Relaxed structures: RuPd2NiSi4

A uniaxial stress strained RuPd2NiSi4 along [010]. Positive strain is tensile. Indices refer to the conventional cell of the ordered crystal (Pm). The atoms and the rest of the lattice relaxed, so that the only stress is the imposed one.

RuPd2NiSi4 (Pm), -1% uniaxial strain along [010], relaxed in r2SCAN (VASP):
{"group": "Pm", "cell": {"a": 5.585, "b": 3.117, "c": 6.268, "beta": 90.28}, "sites": [["Ni", "1b", 0.9976, 0.5, 0.2034], ["Pd", "1a", 0.0062, 0, 0.8144], ["Pd", "1b", 0.4955, 0.5, 0.2985], ["Ru", "1a", 0.503, 0, 0.6925], ["Si", "1a", 0.1738, 0, 0.4336], ["Si", "1a", 0.6865, 0, 0.0597], ["Si", "1b", 0.3243, 0.5, 0.9408], ["Si", "1b", 0.8131, 0.5, 0.5571]]}

RuPd2NiSi4 (Pm), -1% uniaxial strain along [010], relaxed in PBEsol (VASP):
{"group": "Pm", "cell": {"a": 5.584, "b": 3.088, "c": 6.243, "beta": 90.31}, "sites": [["Ni", "1b", 0.9964, 0.5, 0.2008], ["Pd", "1a", 0.0071, 0, 0.8146], ["Pd", "1b", 0.4942, 0.5, 0.3], ["Ru", "1a", 0.5035, 0, 0.6925], ["Si", "1a", 0.1749, 0, 0.4335], ["Si", "1a", 0.688, 0, 0.06], ["Si", "1b", 0.3232, 0.5, 0.9418], ["Si", "1b", 0.8127, 0.5, 0.5567]]}

RuPd2NiSi4 (Pm), -0.5% uniaxial strain along [010], relaxed in r2SCAN (VASP):
{"group": "Pm", "cell": {"a": 5.577, "b": 3.133, "c": 6.257, "beta": 90.27}, "sites": [["Ni", "1b", 0.9977, 0.5, 0.2035], ["Pd", "1a", 0.0062, 0, 0.8144], ["Pd", "1b", 0.4956, 0.5, 0.2985], ["Ru", "1a", 0.503, 0, 0.6925], ["Si", "1a", 0.1737, 0, 0.433], ["Si", "1a", 0.6861, 0, 0.0601], ["Si", "1b", 0.3242, 0.5, 0.9404], ["Si", "1b", 0.8135, 0.5, 0.5576]]}

RuPd2NiSi4 (Pm), -0.5% uniaxial strain along [010], relaxed in PBEsol (VASP):
{"group": "Pm", "cell": {"a": 5.576, "b": 3.103, "c": 6.233, "beta": 90.31}, "sites": [["Ni", "1b", 0.9964, 0.5, 0.2008], ["Pd", "1a", 0.0071, 0, 0.8147], ["Pd", "1b", 0.4942, 0.5, 0.3001], ["Ru", "1a", 0.5035, 0, 0.6924], ["Si", "1a", 0.1749, 0, 0.4329], ["Si", "1a", 0.6877, 0, 0.0605], ["Si", "1b", 0.3231, 0.5, 0.9413], ["Si", "1b", 0.8131, 0.5, 0.5573]]}

RuPd2NiSi4 (Pm), +0.5% uniaxial strain along [010], relaxed in r2SCAN (VASP):
{"group": "Pm", "cell": {"a": 5.56, "b": 3.164, "c": 6.237, "beta": 90.26}, "sites": [["Ni", "1b", 0.9977, 0.5, 0.2037], ["Pd", "1a", 0.0063, 0, 0.8143], ["Pd", "1b", 0.4958, 0.5, 0.2986], ["Ru", "1a", 0.503, 0, 0.6924], ["Si", "1a", 0.1735, 0, 0.4319], ["Si", "1a", 0.6855, 0, 0.061], ["Si", "1b", 0.3239, 0.5, 0.9394], ["Si", "1b", 0.8143, 0.5, 0.5587]]}

RuPd2NiSi4 (Pm), +0.5% uniaxial strain along [010], relaxed in PBEsol (VASP):
{"group": "Pm", "cell": {"a": 5.559, "b": 3.134, "c": 6.212, "beta": 90.3}, "sites": [["Ni", "1b", 0.9964, 0.5, 0.2009], ["Pd", "1a", 0.0072, 0, 0.8147], ["Pd", "1b", 0.4944, 0.5, 0.3002], ["Ru", "1a", 0.5036, 0, 0.6923], ["Si", "1a", 0.1747, 0, 0.4316], ["Si", "1a", 0.687, 0, 0.0615], ["Si", "1b", 0.3229, 0.5, 0.9403], ["Si", "1b", 0.8138, 0.5, 0.5584]]}

RuPd2NiSi4 (Pm), +1% uniaxial strain along [010], relaxed in r2SCAN (VASP):
{"group": "Pm", "cell": {"a": 5.552, "b": 3.18, "c": 6.228, "beta": 90.25}, "sites": [["Ni", "1b", 0.9977, 0.5, 0.2038], ["Pd", "1a", 0.0063, 0, 0.8142], ["Pd", "1b", 0.496, 0.5, 0.2986], ["Ru", "1a", 0.503, 0, 0.6924], ["Si", "1a", 0.1734, 0, 0.4313], ["Si", "1a", 0.6852, 0, 0.0615], ["Si", "1b", 0.3237, 0.5, 0.9389], ["Si", "1b", 0.8146, 0.5, 0.5593]]}

RuPd2NiSi4 (Pm), +1% uniaxial strain along [010], relaxed in PBEsol (VASP):
{"group": "Pm", "cell": {"a": 5.55, "b": 3.15, "c": 6.202, "beta": 90.29}, "sites": [["Ni", "1b", 0.9963, 0.5, 0.2009], ["Pd", "1a", 0.0073, 0, 0.8147], ["Pd", "1b", 0.4944, 0.5, 0.3003], ["Ru", "1a", 0.5037, 0, 0.6922], ["Si", "1a", 0.1745, 0, 0.431], ["Si", "1a", 0.6867, 0, 0.0621], ["Si", "1b", 0.3228, 0.5, 0.9398], ["Si", "1b", 0.8142, 0.5, 0.559]]}

RuPd2NiSi4 (Pm), +1% uniaxial strain along [010], other dimensions held, relaxed in r2SCAN (VASP):
{"group": "Pm", "cell": {"a": 5.569, "b": 3.18, "c": 6.247, "beta": 90.27}, "sites": [["Ni", "1b", 0.9981, 0.5, 0.2043], ["Pd", "1a", 0.006, 0, 0.8141], ["Pd", "1b", 0.4963, 0.5, 0.2982], ["Ru", "1a", 0.5027, 0, 0.6924], ["Si", "1a", 0.1738, 0, 0.4317], ["Si", "1a", 0.6853, 0, 0.0611], ["Si", "1b", 0.3237, 0.5, 0.9389], ["Si", "1b", 0.814, 0.5, 0.5592]]}

RuPd2NiSi4 (Pm), +1% uniaxial strain along [010], other dimensions held, relaxed in PBEsol (VASP):
{"group": "Pm", "cell": {"a": 5.568, "b": 3.15, "c": 6.222, "beta": 90.3}, "sites": [["Ni", "1b", 0.9967, 0.5, 0.2014], ["Pd", "1a", 0.007, 0, 0.8146], ["Pd", "1b", 0.4947, 0.5, 0.2999], ["Ru", "1a", 0.5034, 0, 0.6923], ["Si", "1a", 0.175, 0, 0.4314], ["Si", "1a", 0.6869, 0, 0.0617], ["Si", "1b", 0.3227, 0.5, 0.9398], ["Si", "1b", 0.8135, 0.5, 0.559]]}
